Relaxed structures: TaNb5N6

Biaxial strain was applied to TaNb5N6 in the (0001) plane. Positive strain is tensile. The atoms and the rest of the lattice relaxed, so that the only stress is the imposed one.

TaNb5N6 (P-62m), relaxed in PBEsol (Quantum ESPRESSO):
{"group": "P-62m", "cell": {"a": 5.118, "c": 5.514}, "sites": [["N", "6i", 0, 0.6695, 0.2505], ["Nb", "2d", "1/3", "2/3", 0.5], ["Nb", "3f", 0, 0.3347, 0], ["Ta", "1b", 0, 0, 0.5]]}

TaNb5N6 (P-62m), relaxed in LDA (VASP):
{"group": "P-62m", "cell": {"a": 5.123, "c": 5.526}, "sites": [["N", "6i", 0, 0.6714, 0.2513], ["Nb", "2d", "1/3", "2/3", 0.5], ["Nb", "3f", 0, 0.3352, 0], ["Ta", "1b", 0, 0, 0.5]]}

TaNb5N6 (P-62m), relaxed in revPBE (SIESTA):
{"group": "P-62m", "cell": {"a": 5.182, "c": 5.622}, "sites": [["N", "6i", 0, 0.6702, 0.2507], ["Nb", "2d", "1/3", "2/3", 0.5], ["Nb", "3f", 0, 0.3348, 0], ["Ta", "1b", 0, 0, 0.5]]}

TaNb5N6 (P-62m), -1.6% biaxial strain in the (0001) plane, relaxed in PBEsol (Quantum ESPRESSO):
{"group": "P-62m", "cell": {"a": 5.036, "c": 5.564}, "sites": [["N", "6i", 0, 0.6691, 0.2504], ["Nb", "2d", "1/3", "2/3", 0.5], ["Nb", "3f", 0, 0.3344, 0], ["Ta", "1b", 0, 0, 0.5]]}

TaNb5N6 (P-62m), -1.6% biaxial strain in the (0001) plane, relaxed in LDA (VASP):
{"group": "P-62m", "cell": {"a": 5.041, "c": 5.58}, "sites": [["N", "6i", 0, 0.6709, 0.2512], ["Nb", "2d", "1/3", "2/3", 0.5], ["Nb", "3f", 0, 0.3349, 0], ["Ta", "1b", 0, 0, 0.5]]}

TaNb5N6 (P-62m), -1.6% biaxial strain in the (0001) plane, relaxed in revPBE (SIESTA):
{"group": "P-62m", "cell": {"a": 5.099, "c": 5.668}, "sites": [["N", "6i", 0, 0.6698, 0.2506], ["Nb", "2d", "1/3", "2/3", 0.5], ["Nb", "3f", 0, 0.3346, 0], ["Ta", "1b", 0, 0, 0.5]]}

TaNb5N6 (P-62m), -0.8% biaxial strain in the (0001) plane, relaxed in PBEsol (Quantum ESPRESSO):
{"group": "P-62m", "cell": {"a": 5.077, "c": 5.539}, "sites": [["N", "6i", 0, 0.6693, 0.2504], ["Nb", "2d", "1/3", "2/3", 0.5], ["Nb", "3f", 0, 0.3345, 0], ["Ta", "1b", 0, 0, 0.5]]}

TaNb5N6 (P-62m), -0.8% biaxial strain in the (0001) plane, relaxed in LDA (VASP):
{"group": "P-62m", "cell": {"a": 5.082, "c": 5.553}, "sites": [["N", "6i", 0, 0.6711, 0.2513], ["Nb", "2d", "1/3", "2/3", 0.5], ["Nb", "3f", 0, 0.3351, 0], ["Ta", "1b", 0, 0, 0.5]]}

TaNb5N6 (P-62m), -0.8% biaxial strain in the (0001) plane, relaxed in revPBE (SIESTA):
{"group": "P-62m", "cell": {"a": 5.141, "c": 5.645}, "sites": [["N", "6i", 0, 0.67, 0.2506], ["Nb", "2d", "1/3", "2/3", 0.5], ["Nb", "3f", 0, 0.3346, 0], ["Ta", "1b", 0, 0, 0.5]]}

TaNb5N6 (P-62m), +0.8% biaxial strain in the (0001) plane, relaxed in PBEsol (Quantum ESPRESSO):
{"group": "P-62m", "cell": {"a": 5.159, "c": 5.49}, "sites": [["N", "6i", 0, 0.6697, 0.2506], ["Nb", "2d", "1/3", "2/3", 0.5], ["Nb", "3f", 0, 0.3348, 0], ["Ta", "1b", 0, 0, 0.5]]}

TaNb5N6 (P-62m), +0.8% biaxial strain in the (0001) plane, relaxed in LDA (VASP):
{"group": "P-62m", "cell": {"a": 5.164, "c": 5.499}, "sites": [["N", "6i", 0, 0.6716, 0.2514], ["Nb", "2d", "1/3", "2/3", 0.5], ["Nb", "3f", 0, 0.3354, 0], ["Ta", "1b", 0, 0, 0.5]]}

TaNb5N6 (P-62m), +0.8% biaxial strain in the (0001) plane, relaxed in revPBE (SIESTA):
{"group": "P-62m", "cell": {"a": 5.223, "c": 5.599}, "sites": [["N", "6i", 0, 0.6705, 0.2508], ["Nb", "2d", "1/3", "2/3", 0.5], ["Nb", "3f", 0, 0.335, 0], ["Ta", "1b", 0, 0, 0.5]]}

TaNb5N6 (P-62m), +1.6% biaxial strain in the (0001) plane, relaxed in PBEsol (Quantum ESPRESSO):
{"group": "P-62m", "cell": {"a": 5.2, "c": 5.465}, "sites": [["N", "6i", 0, 0.67, 0.2506], ["Nb", "2d", "1/3", "2/3", 0.5], ["Nb", "3f", 0, 0.335, 0], ["Ta", "1b", 0, 0, 0.5]]}

TaNb5N6 (P-62m), +1.6% biaxial strain in the (0001) plane, relaxed in LDA (VASP):
{"group": "P-62m", "cell": {"a": 5.205, "c": 5.472}, "sites": [["N", "6i", 0, 0.6718, 0.2514], ["Nb", "2d", "1/3", "2/3", 0.5], ["Nb", "3f", 0, 0.3355, 0], ["Ta", "1b", 0, 0, 0.5]]}

TaNb5N6 (P-62m), +1.6% biaxial strain in the (0001) plane, relaxed in revPBE (SIESTA):
{"group": "P-62m", "cell": {"a": 5.265, "c": 5.575}, "sites": [["N", "6i", 0, 0.6707, 0.2508], ["Nb", "2d", "1/3", "2/3", 0.5], ["Nb", "3f", 0, 0.3352, 0], ["Ta", "1b", 0, 0, 0.5]]}

TaNb5N6 (P-62m), +1.6% biaxial strain in the (0001) plane, other dimensions held, relaxed in PBEsol (Quantum ESPRESSO):
{"group": "P-62m", "cell": {"a": 5.2, "c": 5.514}, "sites": [["N", "6i", 0, 0.67, 0.2506], ["Nb", "2d", "1/3", "2/3", 0.5], ["Nb", "3f", 0, 0.3349, 0], ["Ta", "1b", 0, 0, 0.5]]}

TaNb5N6 (P-62m), +1.6% biaxial strain in the (0001) plane, other dimensions held, relaxed in LDA (VASP):
{"group": "P-62m", "cell": {"a": 5.205, "c": 5.526}, "sites": [["N", "6i", 0, 0.6718, 0.2515], ["Nb", "2d", "1/3", "2/3", 0.5], ["Nb", "3f", 0, 0.3354, 0], ["Ta", "1b", 0, 0, 0.5]]}

TaNb5N6 (P-62m), +1.6% biaxial strain in the (0001) plane, other dimensions held, relaxed in revPBE (SIESTA):
{"group": "P-62m", "cell": {"a": 5.265, "c": 5.622}, "sites": [["N", "6i", 0, 0.6707, 0.2508], ["Nb", "2d", "1/3", "2/3", 0.5], ["Nb", "3f", 0, 0.335, 0], ["Ta", "1b", 0, 0, 0.5]]}
